Relaxed structures: Bi2Se2Te

The crystal structure of Bi2Se2Te was changed from R-3m to Immm or R3m. The composition was held, and the atoms and the lattice relaxed within each structure's symmetry.

Bi2Se2Te (R-3m), relaxed in rev-vdW-DF2 (Quantum ESPRESSO):
{"group": "R-3m", "cell": {"a": 4.261, "c": 29.355}, "sites": [["Bi", "6c", 0, 0, 0.4055], ["Se", "6c", 0, 0, 0.209], ["Te", "3a", 0, 0, 0]]}

Bi2Se2Te (R-3m), relaxed in PBEsol+D3(BJ) (GPAW):
{"group": "R-3m", "cell": {"a": 4.162, "c": 28.178}, "sites": [["Bi", "6c", 0, 0, 0.407], ["Se", "6c", 0, 0, 0.2052], ["Te", "3a", 0, 0, 0]]}

Bi2Se2Te (R-3m), relaxed in r2SCAN+D4 (VASP):
{"group": "R-3m", "cell": {"a": 4.24, "c": 29.991}, "sites": [["Bi", "6c", 0, 0, 0.404], ["Se", "6c", 0, 0, 0.2126], ["Te", "3a", 0, 0, 0]]}

Bi2Se2Te (Immm), relaxed in r2SCAN+D3(BJ) (VASP):
{"group": "Immm", "cell": {"a": 4.265, "b": 5.834, "c": 13.458}, "sites": [["Bi", "4i", 0, 0, 0.1671], ["Se", "4j", 0, 0.5, 0.184], ["Te", "2b", 0, 0.5, 0.5]]}

Bi2Se2Te (Immm), relaxed in rev-vdW-DF2 (Quantum ESPRESSO):
{"group": "Immm", "cell": {"a": 4.282, "b": 5.896, "c": 13.28}, "sites": [["Bi", "4i", 0, 0, 0.1706], ["Se", "4j", 0, 0.5, 0.177], ["Te", "2b", 0, 0.5, 0.5]]}

Bi2Se2Te (Immm), relaxed in PBEsol+D3(BJ) (GPAW):
{"group": "Immm", "cell": {"a": 4.208, "b": 5.773, "c": 12.352}, "sites": [["Bi", "4i", 0, 0, 0.1787], ["Se", "4j", 0, 0.5, 0.1589], ["Te", "2b", 0, 0.5, 0.5]]}

Bi2Se2Te (Immm), relaxed in HSE06+D3(BJ) (VASP):
{"group": "Immm", "cell": {"a": 4.212, "b": 5.775, "c": 12.691}, "sites": [["Bi", "4i", 0, 0, 0.1741], ["Se", "4j", 0, 0.5, 0.1684], ["Te", "2b", 0, 0.5, 0.5]]}

Bi2Se2Te (R3m), relaxed in r2SCAN+D3(BJ) (VASP):
{"group": "R3m", "cell": {"a": 4.222, "c": 29.95}, "sites": [["Bi", "3a", 0, 0, 0.0014], ["Bi", "3a", 0, 0, 0.2085], ["Se", "3a", 0, 0, 0.604], ["Se", "3a", 0, 0, 0.8243], ["Te", "3a", 0, 0, 0.3944]]}

Bi2Se2Te (R3m), relaxed in rev-vdW-DF2 (Quantum ESPRESSO):
{"group": "R3m", "cell": {"a": 4.25, "c": 29.456}, "sites": [["Bi", "3a", 0, 0, 0.0026], ["Bi", "3a", 0, 0, 0.2075], ["Se", "3a", 0, 0, 0.6038], ["Se", "3a", 0, 0, 0.8215], ["Te", "3a", 0, 0, 0.3972]]}

Bi2Se2Te (R3m), relaxed in PBEsol+D3(BJ) (GPAW):
{"group": "R3m", "cell": {"a": 4.154, "c": 28.228}, "sites": [["Bi", "3a", 0, 0, 0.7937], ["Bi", "3a", 0, 0, 0.9959], ["Se", "3a", 0, 0, 0.1823], ["Se", "3a", 0, 0, 0.3964], ["Te", "3a", 0, 0, 0.599]]}

Bi2Se2Te (R3m), relaxed in r2SCAN+D4 (VASP):
{"group": "R3m", "cell": {"a": 4.229, "c": 30.146}, "sites": [["Bi", "3a", 0, 0, 0.7912], ["Bi", "3a", 0, 0, 0.9989], ["Se", "3a", 0, 0, 0.175], ["Se", "3a", 0, 0, 0.396], ["Te", "3a", 0, 0, 0.6063]]}

Bi2Se2Te (R3m), relaxed in HSE06+D3(BJ) (VASP):
{"group": "R3m", "cell": {"a": 4.16, "c": 28.777}, "sites": [["Bi", "3a", 0, 0, 0.793], ["Bi", "3a", 0, 0, 0.9969], ["Se", "3a", 0, 0, 0.1794], ["Se", "3a", 0, 0, 0.3962], ["Te", "3a", 0, 0, 0.6019]]}
